Relaxed structures: Al2PAs

A uniaxial stress strained Al2PAs along [010]. Positive strain is tensile. Indices refer to the conventional cell of the ordered crystal (Pm). On the cubic axes of the simpler crystal in which P and As aren't told apart, [010] is of the type <110>. The atoms and the rest of the lattice relaxed, so that the only stress is the imposed one.

Al2PAs (Pm), relaxed in PBE (VASP):
{"group": "Pm", "cell": {"a": 6.878, "b": 3.972, "c": 9.73, "beta": 90.01}, "sites": [["Al", "1a", 0, 0, 0.0004], ["Al", "1a", 0.3403, 0, 0.6645], ["Al", "1a", 0.6656, 0, 0.3383], ["Al", "1b", 0.1676, 0.5, 0.3421], ["Al", "1b", 0.5001, 0.5, 0.9925], ["Al", "1b", 0.8263, 0.5, 0.662], ["As", "1a", 0.0004, 0, 0.7471], ["As", "1a", 0.6646, 0, 0.0838], ["As", "1b", 0.1688, 0.5, 0.0873], ["P", "1a", 0.3347, 0, 0.4194], ["P", "1b", 0.4996, 0.5, 0.7463], ["P", "1b", 0.8319, 0.5, 0.4164]]}

Al2PAs (Pm), -0.8% uniaxial strain along [010], relaxed in PBE (VASP):
{"group": "Pm", "cell": {"a": 6.895, "b": 3.94, "c": 9.743, "beta": 90.18}, "sites": [["Al", "1a", 0.3399, 0, 0.3357], ["Al", "1a", 0.6653, 0, 0.6619], ["Al", "1a", 0.9995, 0, 0.9998], ["Al", "1b", 0.1673, 0.5, 0.6581], ["Al", "1b", 0.4997, 0.5, 0.0077], ["Al", "1b", 0.826, 0.5, 0.3382], ["As", "1a", 0.0008, 0, 0.2528], ["As", "1a", 0.6651, 0, 0.916], ["As", "1b", 0.1692, 0.5, 0.9125], ["P", "1a", 0.335, 0, 0.5804], ["P", "1b", 0.5, 0.5, 0.2536], ["P", "1b", 0.8323, 0.5, 0.5834]]}

Al2PAs (Pm), +0.8% uniaxial strain along [010], relaxed in PBE (VASP):
{"group": "Pm", "cell": {"a": 6.86, "b": 4.004, "c": 9.717, "beta": 90.21}, "sites": [["Al", "1a", 0.0005, 0, 0.0007], ["Al", "1a", 0.3407, 0, 0.6647], ["Al", "1a", 0.666, 0, 0.3384], ["Al", "1b", 0.168, 0.5, 0.3423], ["Al", "1b", 0.5006, 0.5, 0.9927], ["Al", "1b", 0.8267, 0.5, 0.6622], ["As", "1a", 0.6642, 0, 0.0835], ["As", "1a", 0, 0, 0.7469], ["As", "1b", 0.1684, 0.5, 0.0871], ["P", "1a", 0.3343, 0, 0.4193], ["P", "1b", 0.4993, 0.5, 0.7461], ["P", "1b", 0.8315, 0.5, 0.4162]]}

Al2PAs (Pm), +1.6% uniaxial strain along [010], relaxed in PBE (VASP):
{"group": "Pm", "cell": {"a": 6.842, "b": 4.036, "c": 9.704, "beta": 90.41}, "sites": [["Al", "1a", 0.0009, 0, 0.0009], ["Al", "1a", 0.341, 0, 0.6649], ["Al", "1a", 0.6663, 0, 0.3386], ["Al", "1b", 0.1683, 0.5, 0.3425], ["Al", "1b", 0.501, 0.5, 0.9928], ["Al", "1b", 0.827, 0.5, 0.6624], ["As", "1a", 0.6638, 0, 0.0833], ["As", "1a", 0.9995, 0, 0.7467], ["As", "1b", 0.168, 0.5, 0.0869], ["P", "1a", 0.334, 0, 0.4191], ["P", "1b", 0.4989, 0.5, 0.7459], ["P", "1b", 0.8312, 0.5, 0.416]]}

Al2PAs (Pm), +1.6% uniaxial strain along [010], other dimensions held, relaxed in PBE (VASP):
{"group": "Pm", "cell": {"a": 6.878, "b": 4.036, "c": 9.73, "beta": 90.01}, "sites": [["Al", "1a", 0.0008, 0, 0.0008], ["Al", "1a", 0.3409, 0, 0.6648], ["Al", "1a", 0.6663, 0, 0.3386], ["Al", "1b", 0.1683, 0.5, 0.3424], ["Al", "1b", 0.501, 0.5, 0.9929], ["Al", "1b", 0.827, 0.5, 0.6624], ["As", "1a", 0.6639, 0, 0.0833], ["As", "1a", 0.9995, 0, 0.7467], ["As", "1b", 0.168, 0.5, 0.0868], ["P", "1a", 0.3341, 0, 0.4192], ["P", "1b", 0.4989, 0.5, 0.7459], ["P", "1b", 0.8313, 0.5, 0.4161]]}
